Relaxed structures: MoReS2Te2

A uniaxial stress strained MoReS2Te2 along [0001]. Positive strain is tensile. The atoms and the rest of the lattice relaxed, so that the only stress is the imposed one.

MoReS2Te2 (P3m1), -1.6% uniaxial strain along [0001], relaxed in PBE+D3(BJ):
{"group": "P3m1", "cell": {"a": 3.29, "c": 12.667}, "sites": [["Mo", "1a", 0, 0, 0.2372], ["Re", "1c", "2/3", "1/3", 0.7347], ["S", "1a", 0, 0, 0.624], ["S", "1c", "2/3", "1/3", 0.1203], ["Te", "1a", 0, 0, 0.8941], ["Te", "1c", "2/3", "1/3", 0.3897]]}

MoReS2Te2 (P3m1), -0.8% uniaxial strain along [0001], relaxed in PBE+D3(BJ):
{"group": "P3m1", "cell": {"a": 3.286, "c": 12.77}, "sites": [["Mo", "1a", 0, 0, 0.2374], ["Re", "1c", "2/3", "1/3", 0.7347], ["S", "1a", 0, 0, 0.6245], ["S", "1c", "2/3", "1/3", 0.1212], ["Te", "1a", 0, 0, 0.8934], ["Te", "1c", "2/3", "1/3", 0.3889]]}

MoReS2Te2 (P3m1), +0.8% uniaxial strain along [0001], relaxed in PBE+D3(BJ):
{"group": "P3m1", "cell": {"a": 3.279, "c": 12.976}, "sites": [["Mo", "1a", 0, 0, 0.2374], ["Re", "1c", "2/3", "1/3", 0.7349], ["S", "1a", 0, 0, 0.626], ["S", "1c", "2/3", "1/3", 0.1226], ["Te", "1a", 0, 0, 0.8921], ["Te", "1c", "2/3", "1/3", 0.387]]}

MoReS2Te2 (P3m1), +1.6% uniaxial strain along [0001], relaxed in PBE+D3(BJ):
{"group": "P3m1", "cell": {"a": 3.276, "c": 13.079}, "sites": [["Mo", "1a", 0, 0, 0.2374], ["Re", "1c", "2/3", "1/3", 0.735], ["S", "1a", 0, 0, 0.6268], ["S", "1c", "2/3", "1/3", 0.1233], ["Te", "1a", 0, 0, 0.8915], ["Te", "1c", "2/3", "1/3", 0.3861]]}

MoReS2Te2 (P3m1), +1.6% uniaxial strain along [0001], other dimensions held, relaxed in PBE+D3(BJ):
{"group": "P3m1", "cell": {"a": 3.282, "c": 13.079}, "sites": [["Mo", "1a", 0, 0, 0.2373], ["Re", "1c", "2/3", "1/3", 0.7351], ["S", "1a", 0, 0, 0.6271], ["S", "1c", "2/3", "1/3", 0.1234], ["Te", "1a", 0, 0, 0.8913], ["Te", "1c", "2/3", "1/3", 0.3858]]}
